Relaxed structures: HfTa2MoC3

In HfTa2MoC3, a fraction x of the Hf atoms was replaced by Zr. Every composition used one cell of 14 atoms with 2 of these sites, and the atoms and the lattice relaxed.

HfTa2MoC3 (Cm), relaxed in r2SCAN:
{"group": "Cm", "cell": {"a": 5.403, "b": 3.12, "c": 10.422, "beta": 99.96}, "sites": [["C", "2a", 0.0043, 0.5, 0.5128], ["C", "2a", 0.0807, 0, 0.2419], ["C", "2a", 0.4967, 0.5, 0.9904], ["Hf", "2a", 0.2938, 0.5, 0.3813], ["Mo", "2a", 0.373, 0, 0.1187], ["Ta", "2a", 0.1242, 0.5, 0.8734], ["Ta", "2a", 0.2123, 0, 0.6365]]}

HfTa2MoC3 (Cm), relaxed in PBEsol:
{"group": "Cm", "cell": {"a": 5.371, "b": 3.102, "c": 10.361, "beta": 99.95}, "sites": [["C", "2a", 0.0028, 0, 0.0084], ["C", "2a", 0.4195, 0.5, 0.7589], ["C", "2a", 0.4957, 0, 0.4869], ["Hf", "2a", 0.2064, 0, 0.6191], ["Mo", "2a", 0.1271, 0.5, 0.8817], ["Ta", "2a", 0.288, 0.5, 0.3638], ["Ta", "2a", 0.3755, 0, 0.1262]]}

HfTa2MoC3 (Cm), relaxed in HSE06:
{"group": "Cm", "cell": {"a": 5.384, "b": 3.108, "c": 10.399, "beta": 99.96}, "sites": [["C", "2a", 0.0029, 0, 0.0082], ["C", "2a", 0.4197, 0.5, 0.7595], ["C", "2a", 0.4956, 0, 0.4872], ["Hf", "2a", 0.2063, 0, 0.619], ["Mo", "2a", 0.1271, 0.5, 0.8817], ["Ta", "2a", 0.2877, 0.5, 0.3636], ["Ta", "2a", 0.3757, 0, 0.1258]]}

HfZrTa4Mo2C6 (Pm), relaxed in PBEsol:
{"group": "Pm", "cell": {"a": 5.383, "b": 3.108, "c": 10.376, "beta": 99.98}, "sites": [["C", "1a", 0.0823, 0, 0.2401], ["C", "1a", 0.5031, 0, 0.5142], ["C", "1a", 0.9965, 0, 0.9914], ["C", "1b", 0.0071, 0.5, 0.5153], ["C", "1b", 0.4972, 0.5, 0.9911], ["C", "1b", 0.5775, 0.5, 0.2391], ["Hf", "1b", 0.2937, 0.5, 0.3811], ["Mo", "1a", 0.3723, 0, 0.1175], ["Mo", "1b", 0.8729, 0.5, 0.118], ["Ta", "1a", 0.2126, 0, 0.6369], ["Ta", "1a", 0.6244, 0, 0.8739], ["Ta", "1b", 0.1243, 0.5, 0.8743], ["Ta", "1b", 0.7123, 0.5, 0.6362], ["Zr", "1a", 0.7937, 0, 0.3808]]}

HfZrTa4Mo2C6 (Pm), relaxed in HSE06:
{"group": "Pm", "cell": {"a": 5.394, "b": 3.113, "c": 10.409, "beta": 100.02}, "sites": [["C", "1a", 0.0818, 0, 0.2397], ["C", "1a", 0.5037, 0, 0.5136], ["C", "1a", 0.9963, 0, 0.9916], ["C", "1b", 0.0068, 0.5, 0.5145], ["C", "1b", 0.4969, 0.5, 0.9914], ["C", "1b", 0.578, 0.5, 0.239], ["Hf", "1b", 0.2939, 0.5, 0.3811], ["Mo", "1a", 0.3723, 0, 0.1177], ["Mo", "1b", 0.8728, 0.5, 0.118], ["Ta", "1a", 0.213, 0, 0.6369], ["Ta", "1a", 0.6239, 0, 0.8744], ["Ta", "1b", 0.1238, 0.5, 0.8747], ["Ta", "1b", 0.7128, 0.5, 0.6364], ["Zr", "1a", 0.794, 0, 0.381]]}

ZrTa2MoC3 (Cm), relaxed in r2SCAN:
{"group": "Cm", "cell": {"a": 5.425, "b": 3.133, "c": 10.461, "beta": 99.97}, "sites": [["C", "2a", 0.0036, 0, 0.0106], ["C", "2a", 0.4204, 0.5, 0.7614], ["C", "2a", 0.4945, 0, 0.4835], ["Mo", "2a", 0.1274, 0.5, 0.8825], ["Ta", "2a", 0.2875, 0.5, 0.3627], ["Ta", "2a", 0.3755, 0, 0.1258], ["Zr", "2a", 0.2062, 0, 0.6185]]}

ZrTa2MoC3 (Cm), relaxed in PBEsol:
{"group": "Cm", "cell": {"a": 5.393, "b": 3.114, "c": 10.392, "beta": 99.97}, "sites": [["C", "2a", 0.0031, 0, 0.0092], ["C", "2a", 0.4206, 0.5, 0.7619], ["C", "2a", 0.4945, 0, 0.4835], ["Mo", "2a", 0.1275, 0.5, 0.8828], ["Ta", "2a", 0.2877, 0.5, 0.3631], ["Ta", "2a", 0.3753, 0, 0.1255], ["Zr", "2a", 0.2063, 0, 0.619]]}

ZrTa2MoC3 (Cm), relaxed in HSE06:
{"group": "Cm", "cell": {"a": 5.401, "b": 3.118, "c": 10.425, "beta": 99.97}, "sites": [["C", "2a", 0.0031, 0, 0.0088], ["C", "2a", 0.4205, 0.5, 0.7618], ["C", "2a", 0.4947, 0, 0.4846], ["Mo", "2a", 0.1274, 0.5, 0.8826], ["Ta", "2a", 0.2876, 0.5, 0.3632], ["Ta", "2a", 0.3755, 0, 0.1252], ["Zr", "2a", 0.2063, 0, 0.6189]]}
